Crystal record: PtCo3Ge2Si2 (Amm2)

This crystal was built from PtNi3Ge2Si2 (Amm2; itself made from NiSi by substitution) by replacing Ni by Co.

The geometry is from PBE (420 eV cutoff) under symmetry constraints. Single-point runs followed with r2SCAN+rVV10. Values from the machine-learned potential MACE-MPA-0 follow a separate relaxation.

Computing times, on virtual CPUs of a shared Intel Xeon (Granite Rapids) server
Method | k-points | One run
PBE | 11×7×7 | 2.2 min on 4 CPUs
r2SCAN+rVV10 | 11×7×7 | 4.2 min on 2 CPUs
MACE-MPA-0 | n/a | under 1 s on 1 CPU
One run is the wall time to compute the 8-atom cell from scratch, at fixed geometry with those k-points, plus any analysis of its bands, orbitals and charges, which differs between methods.

The density of states is a broadened average over interpolated bands, and can be 20% or more from the value at the Fermi level itself. The spins were started parallel, and another order may lie lower.

data_PtCo3Ge2Si2
_symmetry_space_group_name_H-M 'Amm2'
_symmetry_Int_Tables_number 38
_cell_length_a 3.521
_cell_length_b 5.921
_cell_length_c 9.936
_cell_angle_alpha 90
_cell_angle_beta 90
_cell_angle_gamma 90
loop_
_atom_site_label
_atom_site_fract_x
_atom_site_fract_y
_atom_site_fract_z
Si1 0.5 0.2684 0.4181
Co1 0.5 0.2577 0.1639
Co2 0 0 0.8348
Ge1 0 0 0.0772
Ge2 0 0 0.5903
Pt1 0 0 0.3335

Formation energy (eV/atom): PBE gives −0.255, MACE-MPA-0 gives −0.266
Spin moment per atom (μB): PBE gives 0.19, r2SCAN+rVV10 gives 0.26
Volume per atom (Å³): PBE gives 12.95, MACE-MPA-0 gives 12.85
Bulk modulus (GPa): MACE-MPA-0 gives 152
Density of states at E_F (states/eV per atom): PBE gives 0.62, r2SCAN+rVV10 gives 0.32

It has no band gap in PBE, and the states at the Fermi level are mainly Co d.

At 0 K, MACE-MPA-0 finds no imaginary vibration in a supercell of 16 atoms.